MgMnVO4 (Cmcm)

The starting structure is that of MgCuVO4 (Cmcm), with Cu replaced by Mn.

Method
VASP relaxed the atoms and the lattice in PBE+U, with PBE PAW potentials (O, Mg, V_pv, Mn_pv), a 520 eV cutoff, Gaussian smearing of 0.05 eV, U = 3.25 eV on V d, U = 3.9 eV on Mn d and 5×5×4 k-points along the computed cell's own vectors. r2SCAN was run once at that geometry, with no U, from the same starting spins. The spins are collinear and spin–orbit coupling is left out, so no moment has an orbital part. An atom's moment is the part within a sphere round it, so the atoms' moments needn't add up to the cell's. In a test, such moments on V to Ni lay typically 0.2 to 0.4 μB from measured ordered moments. In a test, a search of spin orders like the one below ended with antiparallel spins for three in four known antiferromagnets, and with parallel ones for seven in eight ferromagnets.

Computing times, on virtual CPUs of a shared server
Method | k-points | Work | Runs | Total CPU time
PBE+U (VASP) | 5×5×4 | 1 cell of 14 atoms, relaxed | 12 | 2.8 h
r2SCAN (VASP) | 5×5×4 | 1 cell of 14 atoms, fixed geometry | 1 | 18 min
A total includes any relaxation, mostly from another method's geometry, and further runs for band edges, spin states, other properties or references, whose cells and meshes can differ.

The PBE+U formation energy is against the pure elements, each relaxed by the same method but with no U on V or Mn. It includes the fitted corrections of Wang et al. (2021) that the Materials Project uses: −0.687 eV for each O, −1.700 eV for each V and −1.668 eV for each Mn. In a test on known compounds, such values lay typically 0.05 eV per atom from measured enthalpies, and over 0.18 in one case of ten. It doesn't show whether the crystal is stable against other compounds.

Results
Property | Method and value
Net spin moment of the 14-atom cell | PBE+U gives 8.00 μB, r2SCAN gives 8.01 μB
Formation energy | PBE+U gives −2.448 eV/atom
Volume | PBE+U gives 12.07 Å³ per atom

In PBE+U the state given has antiparallel spins that don't cancel, and a gap at the computed k-points. Its spins started with sizes of 3 μB on V and 5 μB on Mn. The crystal was first relaxed from a start with parallel spins, and two other patterns of signs were then tried at that geometry. The lower lay 25 meV per atom of Mn or V below the first state, so it was relaxed in its turn and is the one given. The first had parallel spins, with a net moment of 12.00 μB for this cell. An order that wasn't tried may lie lower. The relaxation kept the symmetry of the atoms and their starting spins. Any distortions of under 0.02 Å were then averaged out.

Structure
The crystal is orthorhombic (Cmcm). Its 14-atom cell in extended XYZ format, in Å:
14
Lattice="2.8907 -4.477 0 2.8907 4.477 0 0 0 6.5283" pbc="T T T"
O 4.32 0.167 1.632
O 4.32 -0.167 4.896
O 1.461 -0.167 4.896
O 1.461 0.167 1.632
O 2.891 2.39 3.115
O 2.891 -2.39 3.413
O 2.891 2.39 0.149
O 2.891 -2.39 6.38
Mg 0 0 3.264
Mg 0 0 0
V 2.891 1.419 1.632
V 2.891 -1.419 4.896
Mn 2.891 -1.397 1.632
Mn 2.891 1.397 4.896

Spin moments in μB, in the same order of atoms:
PBE+U: 0.03 0.03 0.03 0.03 0.04 0.04 0.04 0.04 0.00 0.00 −0.90 −0.90 4.53 4.53
r2SCAN: 0.04 0.04 0.04 0.04 0.06 0.06 0.06 0.06 0.00 0.00 −0.82 −0.82 4.38 4.38